Relaxed structures: Nb2Cu

The outermost plane of Cu on both faces of a (101) film of Nb2Cu was replaced by Li, Ni or Ag. The film has 12 atoms in its cell. They relaxed, at the in-plane lattice that an earlier step gave it.

A (101) film of Nb2Cu, about 8 Å thick, relaxed in PBEsol:
12
Lattice="5.0329 0 0 -1.1466 4.9006 0 0 0 19.439" pbc="T T F"
Cu 3.25 1.416 6.722
Nb 1.585 3.603 6.726
Nb 0.716 0.578 7.272
Nb -0.391 2.989 8.458
Cu 2.131 2.178 8.785
Nb 2.341 4.866 8.964
Nb 0.845 0.59 10.475
Cu 1.055 3.278 10.654
Nb 3.577 2.466 10.981
Nb 2.471 4.878 12.167
Nb 1.602 1.853 12.713
Cu -0.064 4.04 12.717

A (101) film of Nb2Cu, about 8 Å thick, with Li for the outermost Cu, relaxed in PBEsol:
12
Lattice="5.0329 0 0 -1.1466 4.9006 0 0 0 18.9937" pbc="T T F"
Li 4.047 2.465 5.675
Nb 1.726 4.275 6.572
Nb 0.585 0.346 7.303
Cu 2.506 2.054 7.852
Nb -0.059 2.959 8.431
Nb 2.243 4.688 9.007
Nb 0.943 0.768 9.987
Nb 3.246 2.497 10.562
Cu 0.68 3.402 11.142
Nb 3.748 0.21 11.69
Nb 1.461 1.181 12.422
Li 4.172 2.991 13.319

A (101) film of Nb2Cu, about 8 Å thick, with Ni for the outermost Cu, relaxed in PBEsol:
12
Lattice="5.0329 0 0 -1.1466 4.9006 0 0 0 18.9937" pbc="T T F"
Nb 1.997 3.559 6.485
Ni 3.237 1.266 6.596
Nb 0.727 0.609 7.177
Nb -0.33 3.026 8.046
Cu 2.23 2.246 8.611
Nb 2.29 4.898 8.811
Nb 0.897 0.558 10.182
Cu 0.957 3.21 10.383
Nb 3.517 2.43 10.948
Nb 2.459 4.847 11.817
Ni -0.051 4.189 12.397
Nb 1.189 1.896 12.509

A (101) film of Nb2Cu, about 8 Å thick, with Ag for the outermost Cu, relaxed in PBEsol:
12
Lattice="5.0329 0 0 -1.1466 4.9006 0 0 0 18.9937" pbc="T T F"
Ag 3.283 1.629 6.18
Nb 1.319 3.747 6.446
Nb 0.692 0.506 7.149
Nb -0.379 2.913 8.318
Cu 2.123 2.238 8.482
Nb 2.24 4.864 8.754
Nb 0.947 0.591 10.24
Cu 1.064 3.217 10.512
Nb 3.565 2.543 10.676
Nb 3.641 0.05 11.845
Nb 1.868 1.709 12.547
Ag -0.096 3.827 12.814
